Relaxed structures: Fe3Pd5

Films of Fe3Pd5 with (110) faces were cut to different thicknesses. Each has the bulk's composition, and bare surfaces. Indices refer to the conventional cell of the ordered crystal (P4/mmm). On the cubic axes of the simpler crystal in which Fe and Pd aren't told apart, (110) is of the type {100}. The in-plane lattice was held at the bulk's, and all atoms relaxed.

The (110) surface of Fe3Pd5 (P4/mmm), 3.8 Å film, spin-polarized, relaxed in PBEsol:
16
Lattice="14.8533 0 0 0 3.8242 0 0 0 14.9114" pbc="T T F"
Pd 1.749 0 6.506
Pd 13.104 0 6.506
Pd 3.815 1.912 6.505
Pd 7.427 1.912 6.5
Pd 11.038 1.912 6.505
Fe 5.586 0 6.645
Fe 9.267 0 6.645
Fe 0 1.912 6.607
Fe 0 0 8.305
Fe 5.586 1.912 8.266
Fe 9.267 1.912 8.266
Pd 3.815 0 8.406
Pd 7.427 0 8.412
Pd 11.038 0 8.406
Pd 1.749 1.912 8.406
Pd 13.104 1.912 8.406

The (110) surface of Fe3Pd5 (P4/mmm), 5.7 Å film, spin-polarized, relaxed in PBEsol:
24
Lattice="14.8533 0 0 0 3.8242 0 0 0 16.8228" pbc="T T F"
Pd 1.705 0 6.472
Pd 13.148 0 6.472
Pd 3.88 1.912 6.47
Pd 7.427 1.912 6.521
Pd 10.973 1.912 6.47
Fe 5.556 0 6.676
Fe 9.297 0 6.676
Fe 0 1.912 6.663
Fe 0 0 8.411
Pd 3.748 0 8.411
Pd 7.427 0 8.411
Pd 11.105 0 8.411
Pd 1.816 1.912 8.411
Fe 5.583 1.912 8.411
Fe 9.27 1.912 8.411
Pd 13.037 1.912 8.411
Fe 5.556 0 10.146
Fe 9.297 0 10.146
Fe 0 1.912 10.16
Pd 7.427 1.912 10.302
Pd 1.705 0 10.351
Pd 13.148 0 10.351
Pd 3.88 1.912 10.353
Pd 10.973 1.912 10.353

The (110) surface of Fe3Pd5 (P4/mmm), 7.6 Å film, spin-polarized, relaxed in PBEsol:
32
Lattice="14.8533 0 0 0 3.8242 0 0 0 18.7342" pbc="T T F"
Pd 1.705 0 6.469
Pd 13.148 0 6.469
Pd 3.867 1.912 6.478
Pd 7.427 1.912 6.531
Pd 10.987 1.912 6.478
Fe 0 1.912 6.633
Fe 5.584 0 6.682
Fe 9.27 0 6.682
Fe 0 0 8.44
Pd 3.777 0 8.395
Pd 7.427 0 8.423
Pd 11.077 0 8.395
Pd 1.787 1.912 8.384
Fe 5.58 1.912 8.423
Fe 9.273 1.912 8.423
Pd 13.067 1.912 8.384
Fe 5.58 0 10.311
Fe 9.273 0 10.311
Fe 0 1.912 10.294
Pd 3.777 1.912 10.34
Pd 7.427 1.912 10.312
Pd 11.077 1.912 10.34
Pd 1.787 0 10.35
Pd 13.067 0 10.35
Fe 0 0 12.101
Fe 5.584 1.912 12.053
Fe 9.27 1.912 12.053
Pd 7.427 0 12.203
Pd 3.867 0 12.257
Pd 10.987 0 12.257
Pd 1.705 1.912 12.265
Pd 13.148 1.912 12.265

The (110) surface of Fe3Pd5 (P4/mmm), 9.6 Å film, spin-polarized, relaxed in PBEsol:
40
Lattice="14.8533 0 0 0 3.8242 0 0 0 20.6456" pbc="T T F"
Pd 1.72 0 6.464
Pd 13.133 0 6.464
Pd 3.871 1.912 6.471
Pd 7.427 1.912 6.538
Pd 10.982 1.912 6.471
Fe 0 1.912 6.63
Fe 5.586 0 6.684
Fe 9.267 0 6.684
Fe 0 0 8.402
Pd 3.778 0 8.395
Pd 7.427 0 8.44
Pd 11.075 0 8.395
Pd 1.788 1.912 8.387
Fe 5.586 1.912 8.411
Fe 9.267 1.912 8.411
Pd 13.065 1.912 8.387
Pd 1.752 0 10.323
Fe 5.568 0 10.323
Fe 9.286 0 10.323
Pd 13.101 0 10.323
Fe 0 1.912 10.323
Pd 3.815 1.912 10.323
Pd 7.427 1.912 10.323
Pd 11.038 1.912 10.323
Fe 0 0 12.244
Pd 7.427 0 12.206
Fe 5.586 1.912 12.234
Fe 9.267 1.912 12.234
Pd 3.778 0 12.25
Pd 11.075 0 12.25
Pd 1.788 1.912 12.259
Pd 13.065 1.912 12.259
Fe 5.586 0 13.961
Fe 9.267 0 13.961
Fe 0 1.912 14.016
Pd 7.427 1.912 14.108
Pd 1.72 0 14.182
Pd 13.133 0 14.182
Pd 3.871 1.912 14.175
Pd 10.982 1.912 14.175
